Relaxed structures from a DFT study of Ce on Ti's site in TiO2 (I41/amd)

They can include metastable forms and reference structures, such as a clean host or a free molecule. Learned potentials proposed many of the starting structures, and made any amorphous part.

A periodic cell (CeO48Ti23), relaxed in r2SCAN:
72
Lattice="0 0 9.58 -7.5551 7.5551 0 -9.4438 -1.8888 4.79" pbc="T T T"
Ti -3.851 2.852 1.23
Ti -7.536 6.535 1.165
O -5.692 2.84 1.631
O -9.433 6.606 1.582
O -7.579 2.864 3.175
O -11.329 6.657 3.18
O -7.538 6.673 3.154
O -3.855 2.83 3.278
Ti -9.462 2.886 3.481
Ti -5.647 -0.946 3.597
Ti -5.698 2.816 3.636
Ti -9.429 6.639 3.55
O -9.444 0.941 3.761
O -9.433 4.799 3.908
O -5.726 0.93 4.028
O -1.914 0.97 4.009
O -13.217 4.72 4.002
O -5.714 4.72 4.007
O -9.436 -1.1 5.424
O -9.497 2.989 5.428
O -5.646 -0.947 5.587
O -13.254 2.842 5.585
O -5.666 2.822 5.602
O -9.451 6.638 5.554
Ce -9.442 0.945 5.987
Ti -5.592 0.927 6.023
Ti -1.876 0.958 5.986
Ti -13.221 4.723 5.987
Ti -5.679 4.71 5.987
Ti -9.463 4.798 5.953
O -3.752 0.95 6.418
O -15.106 4.705 6.389
O -7.569 4.72 6.37
O -11.341 4.761 6.391
O -11.488 0.985 6.548
O -7.4 0.928 6.553
O -9.454 4.652 7.943
O -1.86 0.896 7.955
O -13.219 4.713 7.973
O -5.664 4.663 7.967
O -5.581 0.937 8.066
O -9.437 0.943 8.217
Ti -7.568 4.684 8.341
Ti -3.748 0.958 8.424
Ti -15.108 4.703 8.38
Ti -11.331 4.74 8.379
Ti -7.508 0.923 8.495
Ti -11.396 0.96 8.493
O -7.542 6.527 8.696
O -7.492 -0.971 8.81
O -7.51 2.805 8.808
O -3.706 2.845 8.823
O -11.378 2.855 8.808
O -11.275 6.609 8.798
O -7.558 4.697 10.345
O -11.377 0.963 10.445
O -3.779 0.958 10.395
O -15.1 4.702 10.376
O -11.356 4.745 10.374
O -7.519 0.928 10.45
Ti -7.511 -0.987 10.781
Ti -7.566 2.82 10.78
Ti -11.377 2.878 10.776
Ti -11.32 6.624 10.777
O -9.427 -0.978 11.105
O -9.463 2.875 11.109
O -5.645 -0.952 11.182
O -13.244 2.851 11.179
O -7.528 -1.003 12.748
O -11.356 2.887 12.745
Ti -9.428 -1.01 13.06
Ti -13.239 2.833 13.175

A periodic cell (CeO48Ti23, charge +2), relaxed in r2SCAN:
72
Lattice="0 0 9.58 -7.5551 7.5551 0 -9.4438 -1.8888 4.79" pbc="T T T"
Ti -3.924 2.823 1.199
Ti -7.426 6.544 1.23
O -5.735 2.881 1.631
O -9.358 6.862 1.554
O -7.613 2.839 3.134
O -11.295 6.683 3.126
O -7.501 6.699 3.186
O -3.921 2.861 3.306
Ti -9.462 3.034 3.453
Ti -9.396 6.733 3.53
Ti -5.597 -1 3.561
Ti -5.783 2.788 3.658
O -9.519 0.968 3.789
O -9.468 4.863 3.88
O -5.757 0.89 3.998
O -1.897 1.003 4.049
O -13.245 4.69 3.988
O -5.745 4.685 4.06
O -9.219 3.07 5.412
O -5.459 -1.033 5.537
O -5.909 2.748 5.63
O -13.112 2.782 5.572
O -9.489 6.676 5.552
O -8.563 -0.847 5.65
Ti -5.61 0.814 5.955
Ti -1.901 0.971 6.029
Ce -9.628 1.115 5.982
Ti -5.716 4.642 6.022
Ti -13.16 4.657 5.987
Ti -9.435 4.866 5.981
O -7.645 0.085 6.352
O -3.823 0.974 6.362
O -15.023 4.499 6.438
O -11.282 4.616 6.403
O -7.562 4.888 6.448
O -11.578 0.71 6.567
O -5.828 0.956 7.853
O -1.93 0.955 7.974
O -13.189 4.747 7.983
O -5.697 4.732 8.021
O -9.437 4.796 7.98
O -9.475 1.021 8.181
Ti -3.837 0.961 8.358
Ti -15.053 4.651 8.412
Ti -11.317 4.749 8.396
Ti -7.573 4.777 8.406
Ti -11.532 0.969 8.525
Ti -7.641 0.867 8.562
O -11.343 6.64 8.746
O -7.526 -1 8.841
O -3.847 2.825 8.785
O -11.388 2.857 8.805
O -7.571 2.873 8.787
O -7.558 6.775 8.916
O -3.949 0.95 10.317
O -7.542 0.927 10.411
O -15.053 4.661 10.402
O -11.284 4.768 10.373
O -7.598 4.763 10.404
O -11.398 0.97 10.457
Ti -7.583 2.835 10.733
Ti -11.252 6.662 10.745
Ti -7.43 -1.07 10.775
Ti -11.384 2.889 10.779
O -9.428 -0.964 11.137
O -9.471 2.891 11.098
O -5.607 -0.994 11.151
O -13.267 2.782 11.184
O -7.501 -0.976 12.71
O -11.355 2.888 12.749
Ti -9.367 -0.864 12.981
Ti -13.246 2.82 13.159

A periodic cell (CeO48Ti23, charge +4), relaxed in r2SCAN:
72
Lattice="0 0 9.58 -7.5551 7.5551 0 -9.4438 -1.8888 4.79" pbc="T T T"
Ti -3.954 2.823 1.169
Ti -7.494 6.48 1.245
O -5.729 2.876 1.59
O -9.385 6.834 1.583
O -7.581 2.814 3.097
O -3.873 2.88 3.238
O -11.294 6.628 3.152
O -7.519 6.609 3.204
Ti -9.431 3.023 3.389
Ti -5.604 -0.994 3.571
Ti -5.764 2.792 3.631
Ti -9.402 6.719 3.553
O -9.517 1.008 3.866
O -9.493 4.819 3.949
O -5.671 0.907 3.977
O -13.235 4.692 4.004
O -5.692 4.684 4.034
O -1.872 0.973 4.088
O -9.004 3.048 5.409
O -5.558 -1.004 5.583
O -13.067 2.765 5.589
O -5.876 2.77 5.601
O -9.481 6.675 5.6
O -8.694 -0.718 5.74
Ti -5.541 0.879 5.938
Ce -9.852 1.35 5.981
Ti -13.173 4.67 5.987
Ti -5.703 4.662 6
Ti -9.439 4.902 6.008
Ti -1.86 0.972 6.075
O -7.777 0.199 6.263
O -3.791 0.972 6.368
O -15.054 4.611 6.386
O -11.265 4.559 6.384
O -7.541 4.904 6.446
O -11.552 0.512 6.573
O -5.836 0.941 7.82
O -1.918 0.98 8.015
O -13.192 4.732 7.965
O -5.683 4.728 8.023
O -9.431 4.787 7.979
O -9.509 1.018 8.103
Ti -3.826 0.935 8.378
Ti -15.058 4.661 8.402
Ti -11.318 4.731 8.394
Ti -7.553 4.761 8.387
Ti -7.633 0.86 8.499
Ti -11.517 0.938 8.586
O -7.583 2.857 8.747
O -11.33 6.623 8.745
O -7.564 -0.995 8.811
O -11.365 2.833 8.799
O -3.845 2.819 8.783
O -7.55 6.779 8.943
O -3.979 0.93 10.313
O -7.553 0.915 10.36
O -15.056 4.678 10.382
O -7.597 4.731 10.396
O -11.305 4.757 10.367
O -11.389 0.963 10.476
Ti -7.577 2.798 10.696
Ti -7.446 -1.054 10.776
Ti -11.401 2.905 10.781
Ti -11.277 6.646 10.756
O -9.462 2.892 11.082
O -9.415 -0.96 11.195
O -5.626 -0.997 11.173
O -13.256 2.797 11.189
O -7.506 -0.935 12.747
O -11.333 2.87 12.759
Ti -9.358 -0.874 13.051
Ti -13.235 2.823 13.159

A periodic cell (CeO48Ti23, charge +3, atomic moments summing to 0.9 μB), relaxed in r2SCAN:
72
Lattice="0 0 9.58 -7.5551 7.5551 0 -9.4438 -1.8888 4.79" pbc="T T T"
Ti -3.948 2.818 1.184
Ti -7.484 6.488 1.242
O -5.74 2.88 1.623
O -9.38 6.849 1.562
O -7.607 2.817 3.122
O -11.298 6.678 3.132
O -7.514 6.667 3.191
O -3.913 2.877 3.292
Ti -9.454 3.043 3.437
Ti -9.407 6.73 3.535
Ti -5.597 -0.995 3.567
Ti -5.781 2.795 3.652
O -9.511 0.953 3.844
O -9.49 4.853 3.895
O -5.733 0.898 3.991
O -13.222 4.691 3.992
O -5.746 4.688 4.049
O -1.882 0.994 4.063
O -9.125 3.082 5.41
O -5.503 -1.016 5.564
O -13.111 2.777 5.581
O -5.889 2.768 5.623
O -9.486 6.681 5.564
O -8.533 -0.799 5.693
Ti -5.558 0.858 5.94
Ti -1.876 0.979 6.04
Ce -9.729 1.223 5.993
Ti -13.16 4.664 5.982
Ti -5.709 4.659 6.016
Ti -9.432 4.891 5.996
O -7.666 0.123 6.31
O -3.797 0.977 6.359
O -15.047 4.578 6.395
O -11.276 4.598 6.395
O -7.552 4.908 6.458
O -11.59 0.621 6.572
O -5.832 0.955 7.828
O -1.921 0.96 7.99
O -13.196 4.722 7.971
O -5.688 4.739 8.026
O -9.431 4.795 7.981
O -9.474 1.019 8.146
Ti -3.822 0.947 8.362
Ti -15.062 4.655 8.404
Ti -11.318 4.739 8.393
Ti -7.56 4.761 8.4
Ti -7.632 0.87 8.548
Ti -11.544 0.957 8.548
O -11.349 6.628 8.741
O -7.537 -0.998 8.818
O -11.368 2.844 8.799
O -3.85 2.818 8.785
O -7.573 2.865 8.773
O -7.555 6.778 8.943
O -3.97 0.94 10.307
O -7.542 0.918 10.398
O -15.05 4.671 10.387
O -7.605 4.735 10.411
O -11.295 4.761 10.371
O -11.395 0.97 10.462
Ti -7.589 2.807 10.732
Ti -11.274 6.654 10.743
Ti -7.433 -1.066 10.771
Ti -11.39 2.893 10.781
O -9.421 -0.965 11.149
O -9.472 2.887 11.098
O -5.616 -0.997 11.157
O -13.263 2.793 11.188
O -7.498 -0.974 12.717
O -11.342 2.857 12.76
Ti -9.36 -0.883 12.994
Ti -13.243 2.817 13.161

A periodic cell (CeO48Ti23, charge +2), relaxed in r2SCAN:
72
Lattice="0 0 9.58 -7.5551 7.5551 0 -9.4438 -1.8888 4.79" pbc="T T T"
Ti -3.824 2.812 1.203
Ti -7.524 6.541 1.172
O -5.688 2.842 1.608
O -9.419 6.64 1.563
O -3.85 2.807 3.222
O -7.589 2.87 3.208
O -11.31 6.62 3.152
O -7.536 6.641 3.154
Ti -9.513 2.878 3.501
Ti -9.411 6.61 3.54
Ti -5.6 -1.036 3.556
Ti -5.725 2.859 3.579
O -9.372 0.929 3.814
O -5.668 0.906 3.932
O -9.464 4.774 3.916
O -1.911 0.958 4.01
O -13.193 4.671 3.978
O -5.699 4.711 3.992
O -9.328 -1.068 5.476
O -5.634 -0.976 5.535
O -5.63 2.782 5.549
O -9.508 2.962 5.46
O -9.424 6.626 5.55
O -13.221 2.796 5.565
Ti -5.406 0.883 5.79
Ti -1.791 0.953 5.923
Ce -9.316 0.967 6.02
Ti -5.69 4.648 5.994
Ti -13.214 4.667 5.971
Ti -9.465 4.796 5.957
O -15.089 4.687 6.387
O -7.572 4.662 6.381
O -11.342 4.751 6.38
O -11.421 0.931 6.493
O -3.704 0.906 6.454
O -7.108 0.946 6.809
O -5.984 0.89 7.788
O -9.466 4.682 7.948
O -1.823 0.937 8.023
O -5.689 4.648 7.965
O -13.23 4.7 7.961
O -9.481 0.925 8.254
Ti -3.557 0.932 8.403
Ti -11.473 0.967 8.441
Ti -15.097 4.693 8.372
Ti -11.345 4.729 8.362
Ti -7.581 4.685 8.356
O -7.564 6.538 8.727
O -11.388 6.632 8.75
Ti -7.732 0.918 8.797
O -11.397 2.841 8.789
O -3.849 2.782 8.774
O -7.541 -0.986 8.875
O -7.569 2.799 8.874
O -11.324 4.736 10.346
O -11.378 0.944 10.417
O -3.775 0.935 10.362
O -15.111 4.645 10.387
O -7.556 4.709 10.371
O -7.582 0.911 10.608
Ti -7.486 -1.103 10.816
Ti -11.377 2.855 10.759
Ti -7.568 2.889 10.84
Ti -11.3 6.602 10.754
O -9.476 2.889 11.141
O -9.416 -1.007 11.158
O -5.636 -0.989 11.161
O -13.247 2.836 11.175
O -11.371 2.781 12.747
O -7.504 -1.069 12.776
Ti -9.342 -1.008 13.118
Ti -13.258 2.786 13.155

A periodic cell (CeO48Ti23, charge +4), relaxed in r2SCAN:
72
Lattice="0 0 9.58 -7.5551 7.5551 0 -9.4438 -1.8888 4.79" pbc="T T T"
Ti -4.086 2.872 0.95
Ti -7.542 6.509 1.183
O -9.437 6.624 1.614
O -5.761 2.852 1.667
O -3.469 2.777 3.114
O -7.543 6.627 3.194
O -11.316 6.667 3.21
O -7.635 2.831 3.263
Ti -9.565 2.871 3.55
Ti -5.639 -0.89 3.584
Ti -5.892 2.842 3.626
Ti -9.432 6.622 3.58
O -9.491 0.946 3.834
O -5.583 0.988 3.983
O -5.607 4.691 3.96
O -13.243 4.771 3.987
O -9.415 4.766 3.955
O -1.859 0.968 4.074
O -9.473 -1.083 5.484
O -9.703 2.931 5.501
O -5.698 -0.91 5.577
O -5.693 2.83 5.582
O -13.284 2.856 5.557
O -9.472 6.601 5.6
Ti -5.636 0.953 6.017
Ti -5.713 4.708 5.981
Ti -13.237 4.768 5.986
Ti -9.48 4.755 5.988
Ti -1.876 0.849 6.089
Ce -9.61 0.908 6.055
O -3.763 0.935 6.404
O -15.118 4.713 6.386
O -7.599 4.661 6.357
O -11.373 4.794 6.402
O -7.494 0.976 6.507
O -11.917 1.026 6.885
O -5.603 0.911 8.026
O -1.866 0.895 8.016
O -13.226 4.71 7.982
O -9.482 4.65 7.964
O -5.714 4.725 7.952
O -9.406 0.94 8.291
Ti -7.423 0.917 8.449
Ti -3.728 0.903 8.378
Ti -15.109 4.709 8.38
Ti -11.367 4.743 8.393
Ti -7.611 4.706 8.353
O -3.854 2.862 8.706
O -7.542 6.549 8.722
O -7.496 -0.965 8.795
O -7.515 2.806 8.82
O -11.301 6.611 8.801
Ti -11.143 0.964 8.87
O -11.374 2.851 8.888
O -7.542 0.921 10.437
O -3.766 0.992 10.361
O -15.136 4.69 10.362
O -7.598 4.688 10.359
O -11.359 4.783 10.41
O -11.299 0.954 10.66
Ti -7.668 2.79 10.731
Ti -7.514 -0.989 10.777
Ti -11.419 2.981 10.846
Ti -11.305 6.665 10.796
O -9.416 -1.027 11.156
O -5.642 -0.939 11.184
O -13.269 2.868 11.17
O -9.489 2.887 11.174
O -7.526 -0.913 12.773
O -11.407 2.93 12.798
Ti -9.382 -0.997 13.109
Ti -13.315 2.944 13.141

A periodic cell (CeO48Ti23, charge +1, atomic moments summing to 0.8 μB), relaxed in r2SCAN:
72
Lattice="0 0 9.58 -7.5551 7.5551 0 -9.4438 -1.8888 4.79" pbc="T T T"
Ti -7.558 6.53 1.202
Ti -3.889 2.86 1.265
O -9.453 6.636 1.608
O -5.732 2.856 1.672
O -7.629 2.749 3.227
O -11.347 6.665 3.207
O -7.562 6.693 3.175
O -3.871 2.835 3.292
Ti -9.496 3.035 3.476
Ti -5.659 -0.941 3.629
O -9.462 0.945 3.61
Ti -9.449 6.708 3.573
Ti -5.713 2.807 3.672
O -9.432 4.844 3.919
O -1.935 0.999 4.041
O -13.233 4.725 4.022
O -5.771 4.71 4.026
O -5.72 0.929 4.066
O -9.415 -1.107 5.42
O -9.536 2.998 5.422
O -5.679 -0.946 5.617
O -13.275 2.846 5.616
O -5.658 2.82 5.636
O -9.477 6.651 5.582
Ce -9.463 0.944 5.962
Ti -1.888 0.984 6.004
Ti -13.242 4.725 6.016
Ti -5.699 4.709 6.012
Ti -9.484 4.809 5.984
Ti -5.595 0.924 6.057
O -15.127 4.695 6.416
O -7.589 4.704 6.395
O -11.36 4.776 6.413
O -3.754 0.927 6.457
O -7.435 0.947 6.556
O -11.496 0.989 6.552
O -1.854 1.044 8.009
O -9.477 4.631 7.96
O -13.24 4.719 8.001
O -5.693 4.669 7.995
O -5.612 0.934 8.084
O -9.463 0.943 8.203
Ti -7.591 4.634 8.361
Ti -15.126 4.692 8.4
Ti -11.353 4.764 8.398
Ti -7.54 0.907 8.501
Ti -11.404 0.997 8.497
Ti -3.777 0.979 8.458
O -7.606 6.493 8.705
O -7.51 -0.972 8.829
O -7.532 2.788 8.84
O -11.402 2.87 8.829
O -11.249 6.632 8.817
O -3.76 2.856 8.855
O -3.822 0.969 10.425
O -15.106 4.696 10.396
O -7.568 4.692 10.373
O -11.393 4.761 10.393
O -7.573 0.921 10.461
O -11.376 0.98 10.457
Ti -7.52 -0.988 10.788
Ti -7.594 2.805 10.8
Ti -11.405 2.888 10.789
Ti -11.34 6.633 10.803
O -9.445 -1.049 11.117
O -9.487 2.956 11.121
O -5.669 -0.947 11.213
O -13.261 2.862 11.215
O -7.561 -0.952 12.783
O -11.368 2.838 12.781
Ti -9.435 -1.142 13.053
Ti -13.271 2.837 13.206

A periodic cell (CeO96Ti47), relaxed in r2SCAN:
144
Lattice="0 -7.5551 9.58 0 7.5551 9.58 -11.3326 -7.5551 0" pbc="T T T"
O -3.779 -2.832 0.797
Ti -7.471 -4.726 1.236
O -5.625 -4.723 1.636
O -1.89 -0.967 1.602
O -3.745 -4.724 3.194
O -3.779 -0.925 3.188
O 0 -0.925 3.171
O -7.477 -4.724 3.272
Ti -9.446 -8.495 3.588
Ti -5.629 -4.722 3.643
Ti -5.668 -0.945 3.6
Ti -1.888 -0.943 3.588
Ti -9.387 -4.722 3.708
O -9.409 -6.617 4.022
O -5.625 -6.619 4.018
O -5.625 -2.825 4.019
O -1.889 -2.83 3.988
O -1.919 0.938 4.02
O -9.428 -8.5 5.582
O -5.66 -4.723 5.611
O -1.884 -4.725 5.577
O -1.905 -0.951 5.582
O -5.668 -0.945 5.595
O -9.372 -4.721 5.652
O -1.963 2.831 5.653
Ti -9.424 -10.383 5.972
Ti -9.425 -6.627 6.005
Ti -5.662 -6.619 5.997
Ti -9.424 -2.814 6.002
Ti -5.663 -2.826 5.997
Ti -1.912 -2.836 5.971
Ti -5.671 0.936 5.998
Ti -1.908 0.924 6.003
O -0.001 -2.791 6.321
O -7.54 -6.635 6.405
O -3.783 -6.606 6.398
O -7.54 -2.809 6.405
O -3.783 -2.838 6.398
O -3.794 0.919 6.405
O -0.001 0.963 6.364
O 0 4.7 6.364
O -9.439 -10.361 7.953
O -9.43 -6.596 7.972
O -5.658 -6.606 7.992
O -1.895 -6.639 7.952
O -9.431 -2.845 7.972
O -5.661 -2.837 7.99
O -1.899 -2.804 7.951
O -5.673 0.948 7.99
O -1.902 0.952 7.971
O -1.903 4.711 7.973
Ti -11.331 -6.592 8.329
Ti -0.002 -2.781 8.265
Ti -0.002 4.701 8.33
Ti -7.559 -10.396 8.393
Ti -7.546 -6.616 8.393
Ti -3.775 -6.603 8.393
Ti -7.548 -2.834 8.392
Ti -3.779 -2.835 8.393
Ti -7.556 0.946 8.393
Ti -3.787 0.945 8.392
O 0.001 -4.722 8.542
O -11.327 -8.438 8.703
O -11.329 -1.007 8.703
O -7.554 -8.504 8.797
O -3.78 -8.495 8.797
O -7.55 -4.724 8.796
O -3.762 -4.72 8.812
O -7.554 -0.944 8.798
O -3.779 -0.945 8.797
O -3.781 2.835 8.794
O 0.001 2.832 8.767
O -0.007 -6.767 10.223
O -0.016 -2.678 10.222
O -0.002 0.969 10.342
O -0.002 4.697 10.342
O -7.532 -10.393 10.381
O -7.558 -6.613 10.377
O -3.8 -6.606 10.382
O -7.556 -2.835 10.376
O -3.803 -2.833 10.381
O -7.533 0.944 10.381
O -3.781 0.946 10.376
Ti -0.001 -0.874 10.749
Ti -7.554 -8.506 10.782
Ti -3.782 -8.495 10.782
Ti -7.582 -4.726 10.778
Ti -3.863 -4.719 10.815
Ce -0.001 -4.724 10.776
Ti -7.553 -0.946 10.782
Ti -3.783 -0.943 10.782
Ti -3.753 2.836 10.778
Ti -0.001 2.833 10.762
Ti -0.001 6.54 10.75
O -9.446 -8.485 11.181
O -5.668 -8.5 11.193
O -9.456 -4.721 11.178
O -5.709 -4.721 11.218
O -9.445 -0.962 11.182
O -5.668 -0.943 11.193
O -1.891 -0.922 11.182
O -1.879 2.832 11.177
O -9.284 -12.277 11.339
O -2.052 -4.714 11.339
O -7.556 -8.516 12.767
O -7.589 -4.722 12.775
O -3.779 -0.964 12.767
O -0.001 -0.966 12.751
O -7.556 -0.929 12.767
O -0.001 2.832 12.755
O -3.857 -4.726 12.855
O -11.331 -12.278 13.014
Ti -9.446 -8.503 13.168
Ti -9.456 -4.721 13.177
Ti -5.709 -4.723 13.224
Ti -1.888 -0.95 13.168
Ti -5.667 -0.945 13.181
Ti -1.879 2.831 13.176
Ti -1.957 -4.724 13.289
O -9.41 -10.383 13.602
O -9.444 -6.616 13.568
O -5.71 -6.62 13.6
O -9.444 -2.828 13.569
O -5.706 -2.827 13.598
O -1.921 -2.828 13.602
O -1.889 0.937 13.569
O -9.431 -8.494 15.162
O -9.451 -4.719 15.158
O -5.676 -4.722 15.192
O -5.668 -0.945 15.173
O -1.907 -0.944 15.162
Ti -9.423 -6.609 15.551
Ti -5.671 -2.826 15.578
Ti -1.908 -2.817 15.584
Ti -1.91 0.938 15.551
O -0.001 0.901 15.902
O -7.553 -6.607 15.979
O -7.551 -2.839 15.978
O -3.793 -2.811 15.985
O -9.436 -6.637 17.532
O -5.675 -2.838 17.571
Ti -0.001 0.889 17.847
Ti -3.788 -2.828 17.973
O -7.571 -4.725 18.391

A periodic cell (CeO96Ti47, charge +2), relaxed in r2SCAN:
144
Lattice="0 -7.5551 9.58 0 7.5551 9.58 -11.3326 -7.5551 0" pbc="T T T"
O -3.757 -2.835 0.801
Ti -7.281 -4.728 1.001
O -1.881 -0.941 1.616
O -5.579 -4.722 1.672
O -8.981 -4.708 2.04
O -7.865 -4.738 3.015
O -11.325 -8.476 3.188
O -3.776 -0.979 3.197
O -3.693 -4.72 3.255
Ti -9.439 -8.496 3.603
Ti -5.43 -4.721 3.635
Ti -5.662 -0.957 3.591
Ti -1.883 -0.944 3.602
O -5.731 -6.572 3.987
Ti -9.607 -4.72 4.029
O -5.734 -2.87 3.987
O -1.856 -2.834 4.002
O -1.924 0.935 4.026
O -9.446 -6.62 4.112
O -9.426 -8.53 5.62
O -5.641 -4.721 5.586
O -1.854 -4.724 5.592
O -5.641 -0.964 5.574
O -1.9 -0.951 5.594
O -1.943 2.83 5.644
O -9.446 -4.72 5.838
Ti -9.429 -10.411 5.99
Ti -5.666 -6.613 6.004
Ti -5.668 -2.83 6.003
Ti -1.912 -2.827 5.982
Ti -5.642 0.93 5.976
Ti -1.895 0.927 6.007
Ti -9.423 -6.719 6.093
Ti -9.426 -2.723 6.091
O -11.33 -10.358 6.354
O -7.54 -6.625 6.423
O -3.782 -6.594 6.392
O -3.783 -2.853 6.393
O -7.542 -2.82 6.424
O -3.779 0.917 6.404
O -0.004 0.928 6.41
O -0.004 4.737 6.407
O -9.428 -10.379 7.966
O -9.433 -6.645 8.031
O -5.654 -6.596 7.987
O -1.893 -6.622 7.962
O -9.434 -2.791 8.03
O -5.654 -2.845 7.988
O -1.893 -2.816 7.966
O -5.66 0.928 7.975
O -1.905 0.968 7.992
O -1.906 4.692 7.989
Ti -7.545 -10.331 8.343
Ti -0.011 -2.776 8.291
Ti -7.543 0.884 8.339
Ti -7.534 -6.603 8.408
Ti -3.769 -6.602 8.394
Ti -7.536 -2.844 8.407
Ti -3.776 -2.833 8.398
Ti -3.783 0.923 8.391
Ti -0.019 0.955 8.365
Ti -0.023 4.714 8.364
O -11.314 -12.277 8.625
O -0.02 -0.902 8.745
O -0.033 6.567 8.745
O -7.536 -8.491 8.79
O -3.772 -8.493 8.8
O -11.311 -4.722 8.79
O -7.552 -4.723 8.803
O -3.758 -4.72 8.814
O -7.532 -0.953 8.792
O -3.777 -0.949 8.802
O -3.785 2.833 8.809
O -11.264 -14.292 10.277
O -7.525 -10.4 10.34
O -11.29 -10.267 10.277
O -7.532 0.954 10.34
O -11.32 -6.594 10.374
O -7.537 -6.616 10.388
O -3.783 -6.609 10.383
O -11.326 -2.853 10.372
O -7.535 -2.826 10.389
O -3.776 -2.832 10.385
O -3.763 0.946 10.384
Ti -3.653 2.832 10.732
Ce -11.191 -12.284 10.829
Ti -7.546 -8.504 10.79
Ti -3.769 -8.496 10.79
Ti -11.328 -8.432 10.781
Ti -11.279 -4.725 10.758
Ti -7.534 -4.724 10.777
Ti -3.805 -4.721 10.793
Ti -11.331 -1.015 10.779
Ti -7.549 -0.946 10.792
Ti -3.771 -0.947 10.792
O -9.433 -8.5 11.197
O -5.661 -8.51 11.191
O -9.422 -4.719 11.184
O -5.672 -4.722 11.205
O -9.434 -0.956 11.201
O -5.663 -0.932 11.192
O -1.881 -0.942 11.196
O -1.848 2.828 11.205
O -1.962 -4.732 11.307
O -11.321 -8.526 12.768
O -7.553 -8.522 12.769
O -11.288 -4.722 12.769
O -7.558 -4.722 12.773
O -3.838 -4.719 12.829
O -7.557 -0.914 12.772
O -3.778 -0.914 12.778
O -0.024 -4.72 13.062
Ti -9.436 -8.5 13.182
Ti -9.409 -4.717 13.177
Ti -5.699 -4.717 13.215
Ti -1.885 -0.951 13.179
Ti -5.666 -0.927 13.173
Ti -1.764 2.828 13.226
Ti -2.01 -4.724 13.268
O -9.43 -6.615 13.576
O -5.688 -6.624 13.585
O -9.43 -2.826 13.58
O -5.695 -2.816 13.585
O -1.923 -2.829 13.602
O -1.855 0.938 13.58
O -9.435 -10.378 13.69
O -9.429 -8.467 15.196
O -9.43 -4.72 15.162
O -5.654 -4.722 15.177
O -5.642 -0.923 15.154
O -1.902 -0.944 15.173
Ti -9.427 -6.587 15.563
Ti -5.648 -2.822 15.558
Ti -1.897 -2.823 15.587
Ti -1.909 0.931 15.561
O -11.33 -6.643 15.931
O -7.538 -6.627 15.956
O -7.539 -2.819 15.958
O -3.781 -2.808 15.982
O -9.43 -6.622 17.54
O -5.658 -2.815 17.554
Ti -0.007 0.895 17.872
Ti -3.789 -2.809 17.968
O -7.489 -4.724 18.3
